Relaxed structures: MnFe3Ni3Co

Hydrostatic pressure was applied to MnFe3Ni3Co. The atoms and the lattice relaxed at each pressure.

MnFe3Ni3Co (Pmm2), spin-polarized, relaxed in PBEsol:
{"group": "Pmm2", "cell": {"a": 4.008, "b": 8.027, "c": 5.453}, "sites": [["Co", "1c", 0.5, 0, 0.2453], ["Co", "1d", 0.5, 0.5, 0.7464], ["Fe", "1a", 0, 0, 0.9931], ["Fe", "1c", 0.5, 0, 0.7535], ["Fe", "2g", 0, 0.2512, 0.742], ["Fe", "2h", 0.5, 0.2546, 0.0053], ["Mn", "1a", 0, 0, 0.5001], ["Mn", "1b", 0, 0.5, 0.0085], ["Ni", "1b", 0, 0.5, 0.5037], ["Ni", "1d", 0.5, 0.5, 0.2562], ["Ni", "2g", 0, 0.2444, 0.2449], ["Ni", "2h", 0.5, 0.2475, 0.5043]]}

MnFe3Ni3Co (Pmm2), spin-polarized, relaxed in r2SCAN:
{"group": "Pmm2", "cell": {"a": 4.021, "b": 7.99, "c": 5.753}, "sites": [["Co", "1c", 0.5, 0, 0.2374], ["Co", "1d", 0.5, 0.5, 0.7458], ["Fe", "1a", 0, 0, 0.9937], ["Fe", "1c", 0.5, 0, 0.7525], ["Fe", "2g", 0, 0.2524, 0.7402], ["Fe", "2h", 0.5, 0.2555, 0.0066], ["Mn", "1a", 0, 0, 0.4836], ["Mn", "1b", 0, 0.5, 0.0122], ["Ni", "1b", 0, 0.5, 0.5098], ["Ni", "1d", 0.5, 0.5, 0.263], ["Ni", "2g", 0, 0.2487, 0.2443], ["Ni", "2h", 0.5, 0.2437, 0.5099]]}

MnFe3Ni3Co (Pmm2), at 3 GPa, spin-polarized, relaxed in PBEsol:
{"group": "Pmm2", "cell": {"a": 3.99, "b": 7.992, "c": 5.415}, "sites": [["Co", "1c", 0.5, 0, 0.2458], ["Co", "1d", 0.5, 0.5, 0.7468], ["Fe", "1a", 0, 0, 0.9938], ["Fe", "1c", 0.5, 0, 0.7533], ["Fe", "2g", 0, 0.251, 0.7424], ["Fe", "2h", 0.5, 0.2543, 0.0047], ["Mn", "1a", 0, 0, 0.5016], ["Mn", "1b", 0, 0.5, 0.0074], ["Ni", "1b", 0, 0.5, 0.5033], ["Ni", "1d", 0.5, 0.5, 0.2556], ["Ni", "2g", 0, 0.2446, 0.2453], ["Ni", "2h", 0.5, 0.2477, 0.5037]]}

MnFe3Ni3Co (Pmm2), at 3 GPa, spin-polarized, relaxed in r2SCAN:
{"group": "Pmm2", "cell": {"a": 4.0, "b": 7.951, "c": 5.714}, "sites": [["Co", "1c", 0.5, 0, 0.2382], ["Co", "1d", 0.5, 0.5, 0.7458], ["Fe", "1a", 0, 0, 0.9936], ["Fe", "1c", 0.5, 0, 0.7526], ["Fe", "2g", 0, 0.2524, 0.7405], ["Fe", "2h", 0.5, 0.2555, 0.0065], ["Mn", "1a", 0, 0, 0.4851], ["Mn", "1b", 0, 0.5, 0.0118], ["Ni", "1b", 0, 0.5, 0.5088], ["Ni", "1d", 0.5, 0.5, 0.2623], ["Ni", "2g", 0, 0.2484, 0.2445], ["Ni", "2h", 0.5, 0.2443, 0.5094]]}

MnFe3Ni3Co (Pmm2), at 6 GPa, spin-polarized, relaxed in PBEsol:
{"group": "Pmm2", "cell": {"a": 3.972, "b": 7.959, "c": 5.377}, "sites": [["Co", "1c", 0.5, 0, 0.246], ["Co", "1d", 0.5, 0.5, 0.7474], ["Fe", "1a", 0, 0, 0.9944], ["Fe", "1c", 0.5, 0, 0.7531], ["Fe", "2g", 0, 0.2509, 0.7431], ["Fe", "2h", 0.5, 0.2538, 0.0041], ["Mn", "1a", 0, 0, 0.503], ["Mn", "1b", 0, 0.5, 0.0063], ["Ni", "1b", 0, 0.5, 0.5028], ["Ni", "1d", 0.5, 0.5, 0.2548], ["Ni", "2g", 0, 0.2447, 0.2457], ["Ni", "2h", 0.5, 0.2479, 0.5032]]}

MnFe3Ni3Co (Pmm2), at 6 GPa, spin-polarized, relaxed in r2SCAN:
{"group": "Pmm2", "cell": {"a": 3.98, "b": 7.915, "c": 5.68}, "sites": [["Co", "1c", 0.5, 0, 0.239], ["Co", "1d", 0.5, 0.5, 0.7458], ["Fe", "1a", 0, 0, 0.9936], ["Fe", "1c", 0.5, 0, 0.7526], ["Fe", "2g", 0, 0.2524, 0.7407], ["Fe", "2h", 0.5, 0.2554, 0.0064], ["Mn", "1a", 0, 0, 0.4864], ["Mn", "1b", 0, 0.5, 0.0115], ["Ni", "1b", 0, 0.5, 0.508], ["Ni", "1d", 0.5, 0.5, 0.2616], ["Ni", "2g", 0, 0.2483, 0.2447], ["Ni", "2h", 0.5, 0.2449, 0.5089]]}

MnFe3Ni3Co (Pmm2), at 9 GPa, spin-polarized, relaxed in PBEsol:
{"group": "Pmm2", "cell": {"a": 3.958, "b": 7.931, "c": 5.333}, "sites": [["Co", "1c", 0.5, 0, 0.2462], ["Co", "1d", 0.5, 0.5, 0.7482], ["Fe", "1a", 0, 0, 0.9949], ["Fe", "1c", 0.5, 0, 0.7529], ["Fe", "2g", 0, 0.2508, 0.7439], ["Fe", "2h", 0.5, 0.2531, 0.0034], ["Mn", "1a", 0, 0, 0.5044], ["Mn", "1b", 0, 0.5, 0.0051], ["Ni", "1b", 0, 0.5, 0.5021], ["Ni", "1d", 0.5, 0.5, 0.254], ["Ni", "2g", 0, 0.2449, 0.246], ["Ni", "2h", 0.5, 0.2481, 0.5027]]}

MnFe3Ni3Co (Pmm2), at 9 GPa, spin-polarized, relaxed in r2SCAN (doubtful):
{"group": "Pmm2", "cell": {"a": 3.962, "b": 7.882, "c": 5.648}, "sites": [["Co", "1c", 0.5, 0, 0.2397], ["Co", "1d", 0.5, 0.5, 0.7459], ["Fe", "1a", 0, 0, 0.9936], ["Fe", "1c", 0.5, 0, 0.7526], ["Fe", "2g", 0, 0.2524, 0.741], ["Fe", "2h", 0.5, 0.2553, 0.0063], ["Mn", "1a", 0, 0, 0.4874], ["Mn", "1b", 0, 0.5, 0.0113], ["Ni", "1b", 0, 0.5, 0.5073], ["Ni", "1d", 0.5, 0.5, 0.261], ["Ni", "2g", 0, 0.2481, 0.2448], ["Ni", "2h", 0.5, 0.2454, 0.5085]]}
